Relaxed structures from a DFT study of vanadium (V, which isn't a vacancy) on Ga's site in Ga2O3 (C2/m)

They can include metastable forms and reference structures, such as a clean host or a free molecule. Learned potentials proposed many of the starting structures, and made any amorphous part.

A periodic cell (Ga63O96V, atomic moments summing to 1.9 μB), relaxed in r2SCAN:
160
Lattice="0 -12.1589 0 10.8679 0 5.6456 -2.7772 -6.0795 11.2817" pbc="T T T"
O -0.296 -10.636 1.374
O -0.298 -7.595 1.377
O -0.298 -4.557 1.377
O -0.296 -1.518 1.374
Ga 0.7 -12.156 1.658
Ga 0.7 -9.114 1.663
Ga 0.701 -6.076 1.663
Ga 0.701 -3.038 1.663
O 3.564 -10.622 2.219
O 3.562 -7.594 2.208
O 3.563 -4.565 2.209
O 3.56 -1.539 2.223
O 1.179 -12.159 3.432
O 1.176 -9.12 3.436
O 1.176 -6.08 3.437
O 1.175 -3.039 3.436
Ga 4.04 -10.637 3.992
Ga 4.038 -7.602 3.981
Ga 4.039 -4.563 3.981
Ga 4.041 -1.529 3.992
O 5.038 -12.162 4.265
O 5.04 -9.119 4.274
O 5.037 -6.083 4.269
O 5.041 -3.047 4.276
Ga 0.818 -13.679 4.594
Ga 6.946 -12.16 4.605
Ga 0.817 -10.64 4.595
Ga 6.947 -9.117 4.603
Ga 0.817 -7.6 4.595
Ga 6.946 -6.081 4.6
Ga 0.817 -4.56 4.595
Ga 6.948 -3.045 4.604
O 2.703 -13.677 5.295
O 8.833 -12.16 5.294
O 2.703 -10.641 5.294
O 8.832 -9.12 5.294
O 2.704 -7.601 5.29
O 8.831 -6.08 5.294
O 2.705 -4.559 5.29
O 8.833 -3.041 5.295
O 0.645 -12.159 5.992
O 6.774 -10.639 5.999
O 0.646 -9.12 5.993
O 6.775 -7.599 5.999
O 0.647 -6.079 5.993
O 6.775 -4.562 6
O 0.646 -3.039 5.993
O 6.774 -1.521 5.999
Ga 2.529 -12.159 6.693
Ga 8.662 -10.639 6.693
Ga 2.531 -9.12 6.689
Ga 8.661 -7.599 6.693
Ga 2.533 -6.079 6.686
Ga 8.662 -4.561 6.694
Ga 2.531 -3.039 6.689
Ga 8.662 -1.52 6.693
O -1.688 -13.675 7.014
O 4.441 -12.156 7.018
O -1.687 -10.636 7.014
O 4.44 -9.117 7.02
O -1.683 -7.595 7.018
O 4.441 -6.077 7.021
O -1.684 -4.558 7.017
O 4.44 -3.037 7.021
Ga -0.689 -15.193 7.3
Ga 5.44 -13.676 7.308
Ga -0.689 -12.155 7.302
Ga 5.44 -10.636 7.308
Ga -0.689 -9.117 7.301
Ga 5.44 -7.596 7.306
Ga -0.683 -6.075 7.305
Ga 5.439 -4.556 7.306
O 2.172 -7.599 7.847
O 2.173 -4.56 7.847
O 2.172 -13.679 7.851
O 8.302 -12.159 7.851
O 2.173 -10.639 7.851
O 8.302 -9.12 7.851
O 8.3 -6.08 7.852
O 8.302 -3.04 7.851
O -0.216 -15.194 9.073
O 5.918 -13.678 9.08
O -0.214 -12.158 9.076
O 5.918 -10.64 9.08
O -0.215 -9.123 9.074
O 5.913 -7.598 9.079
O -0.203 -6.079 9.079
O 5.913 -4.561 9.079
Ga 2.649 -13.682 9.624
Ga 8.777 -12.163 9.624
Ga 2.649 -10.643 9.625
Ga 8.779 -9.124 9.624
Ga 2.647 -7.609 9.619
Ga 8.778 -6.083 9.624
Ga 2.648 -4.556 9.619
Ga 8.779 -3.043 9.624
O 3.651 -15.2 9.91
O 9.777 -13.681 9.91
O 3.648 -12.162 9.91
O 9.777 -10.643 9.91
O 3.65 -9.124 9.911
O 9.776 -7.603 9.912
O 3.638 -6.082 9.916
O 9.776 -4.563 9.912
Ga -0.577 -16.711 10.23
Ga 5.56 -15.198 10.237
Ga -0.575 -13.677 10.235
Ga 5.557 -12.16 10.239
Ga -0.573 -10.64 10.236
Ga 5.56 -9.121 10.237
Ga -0.575 -7.606 10.231
Ga 5.556 -6.08 10.238
O 1.312 -16.683 10.926
O 7.445 -15.199 10.933
O 1.313 -13.673 10.931
O 7.443 -12.159 10.933
O 1.314 -10.643 10.932
O 7.445 -9.12 10.933
O 1.313 -7.63 10.93
O 7.443 -6.08 10.932
O -0.746 -15.196 11.634
O 5.386 -13.68 11.638
O -0.744 -12.158 11.634
O 5.386 -10.639 11.638
O -0.744 -9.12 11.635
O 5.39 -7.601 11.636
O -0.746 -6.079 11.619
O 5.39 -4.559 11.635
Ga 1.144 -15.187 12.328
Ga 7.272 -13.678 12.332
Ga 1.143 -12.159 12.328
Ga 7.273 -10.639 12.332
Ga 1.145 -9.128 12.332
Ga 7.278 -7.599 12.33
V 1.167 -6.077 12.32
Ga 7.277 -4.56 12.33
O 3.057 -15.198 12.665
O 3.054 -12.157 12.661
O 3.058 -9.117 12.666
O 3.077 -6.079 12.66
Ga 4.054 -13.674 12.949
Ga 4.054 -10.64 12.949
Ga 4.071 -16.706 12.953
Ga 4.073 -7.609 12.954
O 6.911 -15.201 13.489
O 6.911 -12.159 13.491
O 6.911 -9.118 13.49
O 6.912 -6.08 13.49
O 4.529 -16.72 14.727
O 4.529 -13.68 14.722
O 4.53 -10.64 14.722
O 4.53 -7.601 14.728
Ga 7.386 -15.201 15.264
Ga 7.386 -12.163 15.265
Ga 7.387 -9.125 15.264
Ga 7.388 -6.084 15.264
O 8.383 -16.721 15.547
O 8.385 -7.604 15.547
O 8.384 -13.681 15.551
O 8.385 -10.643 15.551

A periodic cell (Ga63O96V, charge +1, atomic moments summing to 0.9 μB), relaxed in r2SCAN:
160
Lattice="0 -12.1589 0 10.8679 0 5.6456 -2.7772 -6.0795 11.2817" pbc="T T T"
O -0.292 -10.637 1.368
O -0.295 -7.596 1.373
O -0.295 -4.555 1.373
O -0.292 -1.515 1.368
Ga 0.682 -12.156 1.683
Ga 0.697 -9.113 1.665
Ga 0.7 -6.075 1.665
Ga 0.697 -3.038 1.666
O 3.62 -10.684 2.204
O 3.562 -7.606 2.208
O 3.563 -4.552 2.208
O 3.619 -1.474 2.204
O 1.199 -12.158 3.439
O 1.196 -9.127 3.433
O 1.184 -6.078 3.437
O 1.196 -3.029 3.433
Ga 4.04 -10.64 4.025
Ga 4.036 -7.597 3.984
Ga 4.036 -4.562 3.983
Ga 4.04 -1.518 4.025
O 5.042 -12.158 4.251
O 5.033 -9.122 4.254
O 5.035 -6.08 4.265
O 5.032 -3.037 4.254
Ga 0.811 -13.677 4.601
Ga 6.948 -12.159 4.612
Ga 0.811 -10.639 4.6
Ga 6.945 -9.118 4.598
Ga 0.823 -7.6 4.595
Ga 6.946 -6.08 4.598
Ga 0.822 -4.557 4.596
Ga 6.944 -3.042 4.599
O 2.698 -13.675 5.298
O 8.831 -12.159 5.29
O 2.698 -10.64 5.298
O 8.829 -9.125 5.288
O 2.707 -7.6 5.294
O 8.831 -6.079 5.292
O 2.707 -4.556 5.294
O 8.829 -3.033 5.288
O 0.642 -12.157 5.995
O 6.77 -10.638 5.993
O 0.648 -9.119 5.993
O 6.774 -7.601 5.993
O 0.653 -6.078 5.999
O 6.774 -4.556 5.993
O 0.649 -3.037 5.994
O 6.77 -1.519 5.993
Ga 2.524 -12.158 6.701
Ga 8.659 -10.636 6.691
Ga 2.53 -9.115 6.696
Ga 8.661 -7.597 6.691
Ga 2.536 -6.078 6.689
Ga 8.661 -4.559 6.692
Ga 2.53 -3.041 6.695
Ga 8.659 -1.52 6.692
O -1.686 -13.678 7.02
O 4.44 -12.155 7.009
O -1.687 -10.632 7.02
O 4.44 -9.116 7.017
O -1.675 -7.59 7.034
O 4.441 -6.076 7.025
O -1.675 -4.561 7.034
O 4.44 -3.035 7.017
Ga -0.683 -15.193 7.304
Ga 5.438 -13.673 7.309
Ga -0.694 -12.154 7.303
Ga 5.438 -10.635 7.309
Ga -0.683 -9.115 7.303
Ga 5.441 -7.596 7.303
Ga -0.668 -6.075 7.317
Ga 5.441 -4.554 7.304
O 8.304 -12.158 7.846
O 8.303 -9.119 7.848
O 8.303 -3.038 7.849
O 2.17 -13.68 7.852
O 2.17 -10.636 7.852
O 2.168 -7.595 7.856
O 8.304 -6.078 7.851
O 2.167 -4.562 7.855
O -0.198 -15.195 9.081
O 5.916 -13.678 9.081
O -0.209 -12.158 9.075
O 5.917 -10.64 9.081
O -0.197 -9.122 9.08
O 5.914 -7.601 9.079
O -0.202 -6.079 9.107
O 5.915 -4.558 9.079
Ga 2.656 -13.682 9.622
Ga 8.77 -12.162 9.624
Ga 2.656 -10.643 9.621
Ga 8.778 -9.122 9.623
Ga 2.661 -7.602 9.619
Ga 8.789 -6.083 9.623
Ga 2.66 -4.564 9.619
Ga 8.778 -3.043 9.623
O 3.646 -15.203 9.921
O 9.776 -13.679 9.905
O 3.65 -12.162 9.912
O 9.777 -10.644 9.905
O 3.647 -9.121 9.921
O 9.783 -7.606 9.911
O 3.649 -6.082 9.933
O 9.783 -4.559 9.912
Ga -0.567 -16.7 10.228
Ga 5.562 -15.197 10.237
Ga -0.571 -13.673 10.232
Ga 5.559 -12.16 10.241
Ga -0.57 -10.644 10.232
Ga 5.562 -9.122 10.237
Ga -0.565 -7.617 10.228
Ga 5.57 -6.08 10.229
O 7.445 -15.205 10.936
O 1.317 -13.678 10.931
O 7.441 -12.159 10.937
O 1.318 -10.64 10.931
O 7.445 -9.115 10.936
O 7.451 -6.08 10.933
O 1.33 -16.722 10.955
O 1.331 -7.597 10.956
O -0.728 -15.217 11.648
O 5.384 -13.684 11.641
O -0.739 -12.158 11.636
O 5.385 -10.635 11.64
O -0.727 -9.1 11.648
O 5.388 -7.59 11.638
O 5.387 -4.57 11.639
O -0.683 -6.078 11.695
Ga 1.156 -15.171 12.311
Ga 7.272 -13.681 12.337
Ga 1.143 -12.158 12.334
Ga 7.271 -10.637 12.337
Ga 1.157 -9.147 12.31
Ga 7.286 -7.597 12.333
Ga 7.286 -4.564 12.333
V 1.17 -6.079 12.358
O 3.019 -6.079 12.629
O 3.052 -15.204 12.668
O 3.05 -12.158 12.66
O 3.053 -9.112 12.667
Ga 4.08 -16.699 12.947
Ga 4.054 -13.673 12.949
Ga 4.054 -10.642 12.948
Ga 4.082 -7.618 12.947
O 6.913 -15.207 13.495
O 6.913 -12.159 13.495
O 6.913 -9.111 13.496
O 6.914 -6.08 13.495
O 4.512 -16.731 14.716
O 4.525 -13.681 14.72
O 4.525 -10.636 14.72
O 4.512 -7.587 14.716
Ga 7.393 -15.206 15.267
Ga 7.392 -12.162 15.268
Ga 7.394 -9.119 15.268
Ga 7.393 -6.084 15.266
O 8.399 -16.727 15.567
O 8.392 -13.685 15.556
O 8.393 -10.639 15.556
O 8.4 -7.598 15.567

A periodic cell (Ga31O48V, charge +2), relaxed in HSE06:
80
Lattice="7.5168 1.5199 -5.6385 -6.1282 7.5993 -0.0024 4.7396 7.5993 5.6432" pbc="T T T"
O 3.462 6.108 -5.277
Ga 5.347 5.979 -4.737
Ga 5.304 3.008 -4.598
O 7.219 3.041 -4.284
O 1.098 7.598 -4.286
Ga 8.208 4.556 -3.982
Ga 2.087 6.079 -4
Ga 2.043 9.12 -3.955
O 4.973 4.572 -3.482
O 4.961 1.508 -3.43
O 5.023 7.768 -3.418
O 2.56 3.055 -2.206
O 2.567 6.112 -2.227
O 8.644 7.598 -2.227
O 2.549 9.133 -2.199
O 2.547 12.151 -2.216
Ga 5.424 4.559 -1.711
Ga -0.694 6.087 -1.657
Ga -0.708 9.108 -1.658
Ga 5.465 7.597 -1.518
Ga 5.459 10.632 -1.514
O 0.298 4.567 -1.358
O 6.417 6.073 -1.417
O 0.292 7.602 -1.361
O 6.436 9.115 -1.356
O 0.263 10.639 -1.373
O 6.415 12.156 -1.407
Ga 2.217 1.541 -1.068
Ga 2.204 4.598 -1.091
Ga 2.194 7.614 -1.054
Ga 8.342 6.069 -1.049
Ga 8.363 9.101 -1.043
Ga 2.177 10.648 -1.043
O 4.084 4.587 -0.4
O 10.22 9.113 -0.359
O 4.086 13.674 -0.366
O -2.034 6.101 -0.328
O 4.07 7.609 -0.341
O -2.038 9.084 -0.32
O 4.066 10.63 -0.341
O 8.169 10.644 0.34
O 2.071 3.01 0.387
O 2.029 6.089 0.358
O 8.162 7.591 0.356
O 2.016 9.11 0.365
O 2.023 12.15 0.353
O -4.011 7.595 0.459
Ga -2.18 10.741 0.923
Ga 3.919 15.185 1.049
Ga 3.915 6.107 1.075
Ga 3.912 9.123 1.087
Ga 3.916 12.168 1.064
V -2.246 7.597 1.201
O -0.389 7.588 1.333
O -0.317 4.561 1.363
O 5.832 6.089 1.359
O 5.842 9.121 1.375
O -0.333 10.628 1.373
O 5.845 12.158 1.353
Ga 0.7 6.059 1.643
Ga 0.684 9.126 1.636
Ga 0.678 12.161 1.644
Ga 6.833 7.601 1.679
Ga 6.836 10.641 1.657
O 3.586 4.551 2.19
O 3.585 7.605 2.23
O -2.492 8.94 2.225
O 3.588 10.644 2.208
O 3.578 13.678 2.217
O 1.119 9.084 3.401
O 1.15 12.136 3.418
O 1.147 15.192 3.466
Ga 4.063 7.598 3.999
Ga 4.084 10.631 3.962
Ga -2.095 12.165 3.97
O 5.059 9.113 4.294
O -1.086 13.67 4.279
Ga 0.818 10.605 4.549
Ga 0.819 13.644 4.563
O 2.706 10.615 5.224

A periodic cell (Ga31O48V, charge +1, net moment 1 μB), relaxed in HSE06:
80
Lattice="7.5168 1.5199 -5.6385 -6.1282 7.5993 -0.0024 4.7396 7.5993 5.6432" pbc="T T T"
O 3.434 6.092 -5.275
Ga 5.309 3.03 -4.6
Ga 5.321 6.048 -4.619
O 7.223 3.032 -4.274
O 1.096 7.597 -4.272
Ga 8.207 4.551 -3.976
Ga 2.079 6.074 -3.984
Ga 2.068 9.115 -3.966
O 4.958 1.512 -3.44
O 4.967 4.559 -3.446
O 5.021 7.655 -3.45
O 2.558 3.043 -2.202
O 2.558 6.088 -2.211
O 8.654 7.601 -2.21
O 2.558 9.118 -2.204
O 2.554 12.149 -2.209
Ga 5.424 4.554 -1.671
Ga -0.697 6.073 -1.671
Ga -0.703 9.113 -1.673
Ga 5.432 7.596 -1.625
Ga 5.428 10.633 -1.623
O 0.292 4.556 -1.371
O 6.413 6.074 -1.39
O 0.282 7.595 -1.368
O 6.419 9.115 -1.382
O 0.279 10.632 -1.377
O 6.412 12.154 -1.386
Ga 2.198 1.535 -1.054
Ga 2.202 4.567 -1.056
Ga 2.196 7.599 -1.05
Ga 8.326 6.071 -1.044
Ga 8.328 9.111 -1.033
Ga 2.19 10.637 -1.045
O 4.088 4.562 -0.362
O 4.084 7.597 -0.354
O 10.214 9.114 -0.36
O 4.08 10.63 -0.354
O 4.084 13.676 -0.364
O -2.03 6.084 -0.338
O -2.031 9.104 -0.335
O 2.045 3.02 0.371
O 2.029 6.082 0.358
O -4.026 7.594 0.417
O 8.157 7.593 0.362
O 2.025 9.108 0.36
O 8.159 10.639 0.356
O 2.03 12.151 0.357
Ga -2.198 10.664 1.025
Ga 3.921 15.191 1.04
Ga 3.929 6.084 1.052
V -2.181 7.594 1.069
Ga 3.926 9.115 1.057
Ga 3.92 12.155 1.05
O -0.35 7.593 1.331
O -0.295 4.557 1.37
O 5.839 6.081 1.381
O 5.841 9.115 1.381
O -0.3 10.634 1.375
O 5.834 12.154 1.373
Ga 0.712 6.059 1.659
Ga 6.832 7.598 1.681
Ga 0.706 9.131 1.657
Ga 6.827 10.637 1.666
Ga 0.696 12.159 1.66
O 3.575 4.556 2.203
O 3.574 7.597 2.209
O -2.494 9.054 2.189
O 3.573 10.632 2.207
O 3.571 13.674 2.205
O 1.135 9.1 3.425
O 1.162 12.146 3.435
O 1.161 15.195 3.465
Ga 4.039 7.595 3.982
Ga 4.048 10.632 3.977
Ga -2.092 12.16 3.978
O 5.035 9.111 4.278
O -1.096 13.677 4.276
Ga 0.807 10.626 4.586
Ga 0.808 13.654 4.582
O 2.698 10.631 5.27

A periodic cell (Ga31O48V, net moment 2 μB), relaxed in HSE06:
80
Lattice="7.5168 1.5199 -5.6385 -6.1282 7.5993 -0.0024 4.7396 7.5993 5.6432" pbc="T T T"
O 3.424 6.075 -5.279
Ga 5.318 3.036 -4.598
Ga 5.317 6.073 -4.591
O 7.229 3.038 -4.268
O 1.099 7.596 -4.27
Ga 8.217 4.557 -3.974
Ga 2.086 6.076 -3.979
Ga 2.085 9.116 -3.985
O 4.97 1.516 -3.442
O 4.971 4.551 -3.438
O 4.966 7.582 -3.423
O 2.546 3.042 -2.205
O 2.541 6.08 -2.203
O 8.675 7.597 -2.196
O 2.544 9.115 -2.209
O 2.549 12.156 -2.202
Ga 5.431 4.558 -1.663
Ga -0.702 6.07 -1.669
Ga 5.431 7.592 -1.655
Ga -0.701 9.123 -1.671
Ga 5.431 10.642 -1.657
O 0.29 4.555 -1.377
O 6.421 6.074 -1.365
O 0.278 7.597 -1.373
O 6.416 9.117 -1.375
O 0.293 10.638 -1.379
O 6.42 12.16 -1.367
Ga 2.197 1.524 -1.05
Ga 2.201 4.56 -1.046
Ga 8.329 6.075 -1.04
Ga 2.195 7.598 -1.047
Ga 8.327 9.118 -1.041
Ga 2.202 10.636 -1.048
O 4.093 4.565 -0.361
O -2.039 6.044 -0.367
O 4.09 7.6 -0.359
O 10.219 9.116 -0.36
O -2.039 9.15 -0.368
O 4.092 10.636 -0.357
O 4.092 13.676 -0.363
O -4.097 7.597 0.342
O 2.034 3.041 0.36
O 2.037 6.079 0.357
O 8.165 7.598 0.363
O 2.037 9.12 0.356
O 8.163 10.635 0.362
O 2.037 12.156 0.362
Ga 3.931 6.084 1.042
V -2.183 7.596 1.025
Ga 3.929 9.118 1.045
Ga -2.201 10.645 1.045
Ga 3.927 12.155 1.045
Ga 3.929 15.194 1.042
O -0.285 4.56 1.378
O 5.841 6.082 1.378
O -0.275 7.599 1.37
O 5.84 9.117 1.376
O -0.287 10.637 1.374
O 5.836 12.156 1.376
Ga 0.712 6.074 1.667
Ga 6.832 7.6 1.67
Ga 0.712 9.124 1.666
Ga 6.826 10.639 1.665
Ga 0.698 12.16 1.661
O 3.579 4.567 2.2
O 3.578 7.6 2.203
O -2.551 9.134 2.213
O 3.577 10.636 2.205
O 3.58 13.675 2.2
O 1.157 9.118 3.441
O 1.157 12.154 3.435
O 1.17 15.197 3.441
Ga 4.04 7.597 3.977
Ga 4.039 10.636 3.979
Ga -2.089 12.156 3.972
O 5.028 9.118 4.262
O -1.101 13.676 4.26
Ga 0.812 10.638 4.598
Ga 0.808 13.671 4.591
O 2.703 10.632 5.283

A periodic cell (Ga31O48V, charge -1, net moment 3 μB), relaxed in HSE06:
80
Lattice="7.5168 1.5199 -5.6385 -6.1282 7.5993 -0.0024 4.7396 7.5993 5.6432" pbc="T T T"
O 3.41 6.054 -5.282
Ga 5.325 3.033 -4.595
Ga 5.318 6.078 -4.583
O 7.233 3.041 -4.256
O 1.099 7.592 -4.261
Ga 8.227 4.558 -3.971
Ga 2.092 6.076 -3.974
Ga 2.1 9.115 -3.991
O 4.981 1.515 -3.44
O 4.975 4.534 -3.433
O 4.905 7.486 -3.394
O 2.527 3.047 -2.215
O 2.52 6.075 -2.196
O 8.698 7.586 -2.179
O 2.534 9.112 -2.206
O 2.54 12.161 -2.194
Ga 5.439 4.56 -1.662
Ga -0.713 6.071 -1.658
Ga 5.427 7.585 -1.675
Ga -0.706 9.131 -1.659
Ga 5.429 10.644 -1.681
O 0.288 4.557 -1.381
O 0.271 7.599 -1.373
O 6.414 9.115 -1.374
O 0.305 10.642 -1.378
O 6.424 12.158 -1.353
O 6.431 6.073 -1.345
Ga 2.199 1.519 -1.046
Ga 2.197 4.554 -1.041
Ga 8.334 6.075 -1.033
Ga 2.19 7.596 -1.041
Ga 8.328 9.119 -1.048
Ga 2.211 10.635 -1.049
O 4.098 4.576 -0.368
O -2.059 5.972 -0.402
O 4.093 7.603 -0.358
O 10.227 9.114 -0.357
O -2.057 9.223 -0.408
O 4.1 10.639 -0.356
O 4.1 13.672 -0.36
O 2.021 3.06 0.35
O -4.188 7.597 0.275
O 2.049 6.073 0.355
O 8.173 7.599 0.368
O 2.053 9.133 0.353
O 8.166 10.625 0.368
O 2.044 12.159 0.368
Ga 3.934 6.085 1.034
V -2.211 7.597 0.997
Ga 3.933 9.12 1.039
Ga -2.2 10.637 1.043
Ga 3.932 12.156 1.045
Ga 3.936 15.195 1.047
O -0.275 4.559 1.389
O 5.845 6.084 1.373
O -0.189 7.599 1.419
O 5.841 9.116 1.369
O -0.275 10.635 1.371
O 5.836 12.158 1.378
Ga 0.726 6.075 1.679
Ga 6.834 7.601 1.664
Ga 0.726 9.122 1.678
Ga 6.824 10.639 1.66
Ga 0.697 12.158 1.661
O 3.588 4.579 2.195
O 3.584 7.603 2.201
O -2.612 9.23 2.239
O 3.582 10.639 2.203
O 3.587 13.675 2.2
O 1.143 12.15 3.431
O 1.177 15.198 3.424
O 1.178 9.131 3.459
Ga 4.046 7.596 3.977
Ga 4.034 10.641 3.981
Ga -2.086 12.147 3.965
O 5.022 9.123 4.245
O -1.106 13.669 4.245
Ga 0.813 10.644 4.608
Ga 0.81 13.677 4.598
O 2.706 10.62 5.288

A periodic cell (Ga31O48V, charge -2, net moment 4 μB), relaxed in HSE06:
80
Lattice="7.5168 1.5199 -5.6385 -6.1282 7.5993 -0.0024 4.7396 7.5993 5.6432" pbc="T T T"
O 3.408 6.055 -5.288
Ga 5.326 3.033 -4.595
Ga 5.317 6.077 -4.584
O 7.233 3.04 -4.252
O 1.101 7.595 -4.256
Ga 8.231 4.557 -3.969
Ga 2.096 6.078 -3.972
Ga 2.107 9.117 -3.987
O 4.974 1.515 -3.44
O 4.968 4.536 -3.435
O 4.895 7.489 -3.398
O 2.534 3.046 -2.214
O 2.527 6.074 -2.193
O 8.707 7.587 -2.18
O 2.542 9.112 -2.202
O 2.546 12.164 -2.192
Ga 5.436 4.561 -1.664
Ga -0.714 6.071 -1.66
Ga 5.423 7.588 -1.679
Ga -0.706 9.13 -1.661
Ga 5.424 10.643 -1.685
O 0.29 4.556 -1.384
O 6.43 6.076 -1.353
O 0.274 7.599 -1.37
O 6.414 9.116 -1.378
O 0.305 10.642 -1.38
O 6.425 12.157 -1.363
Ga 2.201 1.517 -1.047
Ga 2.198 4.554 -1.043
Ga 8.334 6.077 -1.033
Ga 2.192 7.597 -1.039
Ga 8.329 9.119 -1.05
Ga 2.212 10.636 -1.048
O 4.1 4.573 -0.363
O -2.054 5.978 -0.396
O 4.095 7.602 -0.355
O 10.23 9.113 -0.352
O -2.053 9.218 -0.402
O 4.102 10.639 -0.355
O 4.102 13.672 -0.355
O 2.018 3.06 0.344
O -4.183 7.597 0.276
O 2.044 6.074 0.354
O 8.171 7.599 0.362
O 2.048 9.131 0.353
O 8.165 10.627 0.362
O 2.04 12.159 0.363
Ga 3.932 6.085 1.035
V -2.213 7.597 0.998
Ga 3.932 9.12 1.038
Ga -2.203 10.637 1.042
Ga 3.931 12.157 1.045
Ga 3.937 15.196 1.048
O -0.278 4.559 1.392
O 5.842 6.081 1.376
O -0.2 7.598 1.43
O 5.839 9.116 1.373
O -0.281 10.634 1.376
O 5.836 12.159 1.379
Ga 0.726 6.075 1.68
Ga 6.836 7.599 1.663
Ga 0.726 9.121 1.678
Ga 6.827 10.639 1.659
Ga 0.699 12.156 1.662
O 3.58 4.578 2.193
O 3.579 7.603 2.2
O -2.625 9.225 2.235
O 3.578 10.639 2.202
O 3.582 13.676 2.2
O 1.152 12.15 3.432
O 1.183 15.196 3.425
O 1.187 9.131 3.458
Ga 4.044 7.595 3.976
Ga 4.032 10.64 3.98
Ga -2.089 12.148 3.964
O 5.025 9.123 4.243
O -1.102 13.668 4.242
Ga 0.814 10.643 4.606
Ga 0.813 13.677 4.598
O 2.709 10.623 5.294

A periodic cell (Ga31O48V, charge -2, net moment 2 μB), relaxed in HSE06:
80
Lattice="7.5168 1.5199 -5.6385 -6.1282 7.5993 -0.0024 4.7396 7.5993 5.6432" pbc="T T T"
O 3.412 6.054 -5.283
Ga 5.32 3.035 -4.595
Ga 5.315 6.082 -4.584
O 7.229 3.041 -4.263
O 1.096 7.591 -4.265
Ga 8.226 4.557 -3.974
Ga 2.092 6.075 -3.976
Ga 2.095 9.115 -3.992
O 4.986 1.517 -3.439
O 4.98 4.539 -3.434
O 4.908 7.488 -3.39
O 2.525 3.044 -2.212
O 2.516 6.073 -2.196
O 8.697 7.587 -2.182
O 2.53 9.111 -2.207
O 2.535 12.162 -2.195
Ga 5.44 4.561 -1.661
Ga -0.708 6.073 -1.659
Ga 5.429 7.588 -1.671
Ga -0.702 9.13 -1.658
Ga 5.433 10.645 -1.675
O 0.29 4.556 -1.378
O 0.276 7.599 -1.362
O 6.418 9.116 -1.374
O 0.305 10.642 -1.374
O 6.426 12.16 -1.351
O 6.431 6.075 -1.343
Ga 8.332 9.119 -1.05
Ga 2.214 10.635 -1.051
Ga 2.202 1.517 -1.046
Ga 2.199 4.554 -1.041
Ga 8.336 6.075 -1.035
Ga 2.195 7.596 -1.044
O 4.099 4.573 -0.367
O -2.054 5.982 -0.401
O 4.093 7.6 -0.358
O 10.228 9.116 -0.355
O -2.052 9.214 -0.404
O 4.1 10.638 -0.358
O 4.099 13.672 -0.359
O 2.022 3.06 0.349
O -4.186 7.597 0.28
O 2.047 6.072 0.357
O 8.173 7.601 0.365
O 2.051 9.129 0.354
O 8.166 10.627 0.367
O 2.043 12.159 0.364
Ga 3.931 6.082 1.035
V -2.212 7.598 0.993
Ga 3.93 9.119 1.038
Ga -2.204 10.632 1.045
Ga 3.928 12.156 1.045
Ga 3.932 15.195 1.048
O -0.279 4.558 1.383
O 5.84 6.082 1.372
O -0.199 7.599 1.431
O 5.837 9.115 1.366
O -0.28 10.635 1.368
O 5.833 12.157 1.375
Ga 0.723 6.073 1.677
Ga 6.834 7.599 1.66
Ga 0.726 9.123 1.676
Ga 6.824 10.638 1.658
Ga 0.697 12.157 1.658
O 3.594 4.574 2.194
O 3.582 7.602 2.199
O -2.611 9.227 2.245
O 3.583 10.638 2.202
O 3.59 13.676 2.201
O 1.14 12.153 3.432
O 1.172 15.199 3.423
O 1.177 9.132 3.456
Ga 4.045 7.597 3.976
Ga 4.034 10.64 3.981
Ga -2.086 12.15 3.968
O 5.027 9.123 4.247
O -1.101 13.672 4.249
Ga 0.815 10.645 4.606
Ga 0.814 13.68 4.597
O 2.706 10.625 5.289

A periodic cell (Ga31O48V, charge +2), relaxed in DD-RSH-CAM:
80
Lattice="7.5168 1.5199 -5.6385 -6.1282 7.5993 -0.0024 4.7396 7.5993 5.6432" pbc="T T T"
O 3.465 6.104 -5.27
Ga 5.354 5.964 -4.769
Ga 5.311 2.999 -4.604
O 7.228 3.042 -4.291
O 1.108 7.6 -4.296
Ga 8.205 4.559 -3.981
Ga 2.084 6.081 -4.001
Ga 2.035 9.12 -3.942
O 5.01 4.568 -3.497
O 4.998 1.507 -3.433
O 5.045 7.796 -3.408
O 2.525 3.058 -2.206
O 2.529 6.114 -2.221
O 8.606 7.601 -2.224
O 2.51 9.136 -2.186
O 2.509 12.154 -2.209
Ga 5.433 4.562 -1.722
Ga -0.687 6.086 -1.657
Ga -0.701 9.111 -1.656
Ga 5.467 7.601 -1.508
Ga 5.463 10.626 -1.509
O 0.295 4.567 -1.351
O 6.408 6.077 -1.408
O 0.283 7.602 -1.354
O 0.258 10.643 -1.366
O 6.407 12.153 -1.405
O 6.433 9.114 -1.332
Ga 2.221 1.55 -1.066
Ga 2.198 4.603 -1.09
Ga 8.336 6.073 -1.047
Ga 2.184 7.617 -1.042
Ga 8.361 9.099 -1.037
Ga 2.171 10.651 -1.032
O 4.079 4.59 -0.423
O 10.22 9.112 -0.372
O 4.061 10.63 -0.351
O 4.081 13.673 -0.38
O -2.038 6.082 -0.34
O 4.062 7.611 -0.344
O -2.045 9.101 -0.331
O 8.178 10.645 0.348
O 2.074 3.013 0.399
O 2.033 6.094 0.372
O 8.17 7.588 0.369
O 2.02 9.108 0.383
O 2.031 12.151 0.363
O -3.989 7.595 0.494
Ga -2.174 10.759 0.892
Ga 3.927 15.185 1.045
Ga 3.918 6.114 1.074
Ga 3.916 9.127 1.085
Ga 3.924 12.167 1.058
V -2.26 7.594 1.209
O -0.394 7.588 1.32
O 5.854 12.159 1.342
O -0.318 4.56 1.354
O 5.839 6.09 1.353
O 5.85 9.119 1.374
O -0.336 10.629 1.361
Ga 0.683 6.062 1.64
Ga 0.665 9.122 1.632
Ga 0.672 12.157 1.637
Ga 6.832 7.601 1.683
Ga 6.833 10.641 1.652
O 3.624 4.554 2.179
O 3.625 7.61 2.229
O -2.469 8.911 2.232
O 3.63 10.645 2.206
O 3.619 13.677 2.209
O 1.08 9.079 3.401
O 1.113 12.129 3.416
O 1.116 15.189 3.478
Ga 4.077 7.595 4.003
Ga 4.097 10.629 3.961
Ga -2.09 12.163 3.966
O 5.062 9.111 4.305
O -1.084 13.666 4.285
Ga 0.811 10.596 4.546
Ga 0.82 13.631 4.566
O 2.703 10.613 5.204
